Relaxed structures: Si2GeSn

Biaxial strain was applied to Si2GeSn in the (10-10) plane. Positive strain is tensile. The atoms and the rest of the lattice relaxed, so that the only stress is the imposed one.

Si2GeSn (P3m1), relaxed in WC (SIESTA):
{"group": "P3m1", "cell": {"a": 4.077, "c": 6.787}, "sites": [["Ge", "1a", 0, 0, 0.9152], ["Si", "1a", 0, 0, 0.5583], ["Si", "1c", "2/3", "1/3", 0.4559], ["Sn", "1c", "2/3", "1/3", 0.0706]]}

Si2GeSn (P3m1), -1% biaxial strain in the (10-10) plane, relaxed in r2SCAN (VASP):
{"group": "Cm", "cell": {"a": 7.06, "b": 4.015, "c": 6.692, "beta": 90.03}, "sites": [["Ge", "2a", 0.1654, 0.5, 0.084], ["Si", "2a", 0.1663, 0.5, 0.4408], ["Si", "2a", 0.3342, 0, 0.5444], ["Sn", "2a", 0.3341, 0, 0.9309]]}

Si2GeSn (P3m1), -1% biaxial strain in the (10-10) plane, relaxed in WC (SIESTA):
{"group": "Cm", "cell": {"a": 7.106, "b": 4.036, "c": 6.719, "beta": 90.04}, "sites": [["Ge", "2a", 0.1654, 0.5, 0.0845], ["Si", "2a", 0.166, 0.5, 0.4427], ["Si", "2a", 0.3342, 0, 0.5433], ["Sn", "2a", 0.3344, 0, 0.9296]]}

Si2GeSn (P3m1), -2% biaxial strain in the (10-10) plane, relaxed in r2SCAN (VASP):
{"group": "Cm", "cell": {"a": 7.098, "b": 3.974, "c": 6.624, "beta": 90.08}, "sites": [["Ge", "2a", 0.1639, 0.5, 0.0838], ["Si", "2a", 0.1661, 0.5, 0.4418], ["Si", "2a", 0.3352, 0, 0.5436], ["Sn", "2a", 0.3348, 0, 0.9309]]}

Si2GeSn (P3m1), -2% biaxial strain in the (10-10) plane, relaxed in WC (SIESTA):
{"group": "Cm", "cell": {"a": 7.151, "b": 3.995, "c": 6.651, "beta": 90.09}, "sites": [["Ge", "2a", 0.1636, 0.5, 0.0843], ["Si", "2a", 0.1658, 0.5, 0.4439], ["Si", "2a", 0.3356, 0, 0.5422], ["Sn", "2a", 0.335, 0, 0.9296]]}

Si2GeSn (P3m1), -3% biaxial strain in the (10-10) plane, relaxed in r2SCAN (VASP):
{"group": "Cm", "cell": {"a": 7.14, "b": 3.934, "c": 6.556, "beta": 90.11}, "sites": [["Ge", "2a", 0.1626, 0.5, 0.0835], ["Si", "2a", 0.1657, 0.5, 0.4429], ["Si", "2a", 0.3361, 0, 0.5426], ["Sn", "2a", 0.3357, 0, 0.931]]}

Si2GeSn (P3m1), -3% biaxial strain in the (10-10) plane, relaxed in WC (SIESTA):
{"group": "Cm", "cell": {"a": 7.201, "b": 3.954, "c": 6.583, "beta": 90.12}, "sites": [["Ge", "2a", 0.1619, 0.5, 0.0843], ["Si", "2a", 0.1654, 0.5, 0.4453], ["Si", "2a", 0.3368, 0, 0.5408], ["Sn", "2a", 0.3359, 0, 0.9296]]}

Si2GeSn (P3m1), -3% biaxial strain in the (10-10) plane, other dimensions held, relaxed in r2SCAN (VASP):
{"group": "Cm", "cell": {"a": 7.024, "b": 3.934, "c": 6.556, "beta": 90.0}, "sites": [["Ge", "2a", 0.1639, 0.5, 0.0845], ["Si", "2a", 0.1658, 0.5, 0.4427], ["Si", "2a", 0.3351, 0, 0.5428], ["Sn", "2a", 0.3351, 0, 0.93]]}

Si2GeSn (P3m1), -3% biaxial strain in the (10-10) plane, other dimensions held, relaxed in WC (SIESTA):
{"group": "Cm", "cell": {"a": 7.061, "b": 3.954, "c": 6.583, "beta": 90.0}, "sites": [["Ge", "2a", 0.1635, 0.5, 0.0854], ["Si", "2a", 0.1659, 0.5, 0.4449], ["Si", "2a", 0.3357, 0, 0.5413], ["Sn", "2a", 0.3349, 0, 0.9284]]}
